PtCu4 (Immm)

The starting structure is that of Cu (Fm-3m), with 1/5 of the Cu replaced by Pt in one ordered arrangement.

Structure relaxed by PBEsol in a DFT program. Relaxed separately: the machine-learned potential MACE-MPA-0.

Computing times, on virtual CPUs of a shared Intel Xeon (Granite Rapids) server
Method | k-points | One run
PBEsol | 15×15×15 | 3.8 min on 1 CPU
MACE-MPA-0 | n/a | under 1 s on 1 CPU
One run is the wall time to compute the 5-atom cell from scratch, at fixed geometry with those k-points, plus any analysis of its bands, orbitals and charges, which differs between methods.

The density of states is a broadened average over interpolated bands, and can be 20% or more from the value at the Fermi level itself. The k-mesh alone can make changes of about 3% in the density of states, so its trend here is hardly resolved.

data_PtCu4
_symmetry_space_group_name_H-M 'Immm'
_symmetry_Int_Tables_number 71
_cell_length_a 2.664
_cell_length_b 3.521
_cell_length_c 12.98
_cell_angle_alpha 90
_cell_angle_beta 90
_cell_angle_gamma 90
loop_
_atom_site_label
_atom_site_fract_x
_atom_site_fract_y
_atom_site_fract_z
Cu1 0 0 0.2979
Cu2 0 0 0.1062
Pt1 0 0 0.5

At 0 K, PBEsol finds no imaginary vibration at the zone centre.

Property | PBEsol | MACE-MPA-0
Formation energy (eV/atom) | −0.067 | −0.082
Volume per atom (Å³) | 12.18 | 12.82
Bulk modulus (GPa) | 189 | 156
Density of states at E_F (states/eV per atom) | 0.36 | n/a
Shear modulus (GPa) | 60 | 55
Highest phonon at Γ (cm⁻¹) | 239 | 218

It has no band gap in PBEsol, and the states at the Fermi level are mainly Cu d and Pt d.